Relaxed structures: CdS

Biaxial strain was applied to CdS in the (11-20) plane. Positive strain is tensile. The atoms and the rest of the lattice relaxed, so that the only stress is the imposed one.

CdS (P63mc), -2.4% biaxial strain in the (11-20) plane, relaxed in PBEsol (VASP):
{"group": "Cmc2_1", "cell": {"a": 4.249, "b": 6.981, "c": 6.559}, "sites": [["Cd", "4a", 0, 0.3353, 0.0013], ["S", "4a", 0, 0.3229, 0.6184]]}

CdS (P63mc), -2.4% biaxial strain in the (11-20) plane, relaxed in LDA (GPAW):
{"group": "Cmc2_1", "cell": {"a": 4.187, "b": 6.875, "c": 6.471}, "sites": [["Cd", "4a", 0, 0.3351, 0.0012], ["S", "4a", 0, 0.3229, 0.6185]]}

CdS (P63mc), -1.2% biaxial strain in the (11-20) plane, relaxed in PBEsol (VASP):
{"group": "Cmc2_1", "cell": {"a": 4.188, "b": 7.067, "c": 6.64}, "sites": [["Cd", "4a", 0, 0.3337, 0.9996], ["S", "4a", 0, 0.3289, 0.62]]}

CdS (P63mc), -1.2% biaxial strain in the (11-20) plane, relaxed in LDA (GPAW):
{"group": "Cmc2_1", "cell": {"a": 4.126, "b": 6.96, "c": 6.55}, "sites": [["Cd", "4a", 0, 0.3337, 0.9995], ["S", "4a", 0, 0.3287, 0.6202]]}

CdS (P63mc), +1.2% biaxial strain in the (11-20) plane, relaxed in PBEsol (VASP):
{"group": "Cmc2_1", "cell": {"a": 4.075, "b": 7.239, "c": 6.801}, "sites": [["Cd", "4a", 0, 0.3334, 0.4967], ["S", "4a", 0, 0.337, 0.123]]}

CdS (P63mc), +1.2% biaxial strain in the (11-20) plane, relaxed in LDA (GPAW):
{"group": "Cmc2_1", "cell": {"a": 4.012, "b": 7.129, "c": 6.709}, "sites": [["Cd", "4a", 0, 0.3335, 0.4964], ["S", "4a", 0, 0.337, 0.1233]]}

CdS (P63mc), +2.4% biaxial strain in the (11-20) plane, relaxed in PBEsol (VASP):
{"group": "Cmc2_1", "cell": {"a": 4.023, "b": 7.325, "c": 6.882}, "sites": [["Cd", "4a", 0, 0.3338, 0.4955], ["S", "4a", 0, 0.34, 0.1242]]}

CdS (P63mc), +2.4% biaxial strain in the (11-20) plane, relaxed in LDA (GPAW):
{"group": "Cmc2_1", "cell": {"a": 3.959, "b": 7.214, "c": 6.789}, "sites": [["Cd", "4a", 0, 0.3341, 0.4951], ["S", "4a", 0, 0.34, 0.1246]]}

CdS (P63mc), +2.4% biaxial strain in the (11-20) plane, other dimensions held, relaxed in PBEsol (VASP):
{"group": "Cmc2_1", "cell": {"a": 4.13, "b": 7.325, "c": 6.882}, "sites": [["Cd", "4a", 0, 0.3334, 0.497], ["S", "4a", 0, 0.3365, 0.1227]]}

CdS (P63mc), +2.4% biaxial strain in the (11-20) plane, other dimensions held, relaxed in LDA (GPAW):
{"group": "Cmc2_1", "cell": {"a": 4.067, "b": 7.214, "c": 6.789}, "sites": [["Cd", "4a", 0, 0.3335, 0.4967], ["S", "4a", 0, 0.3365, 0.123]]}
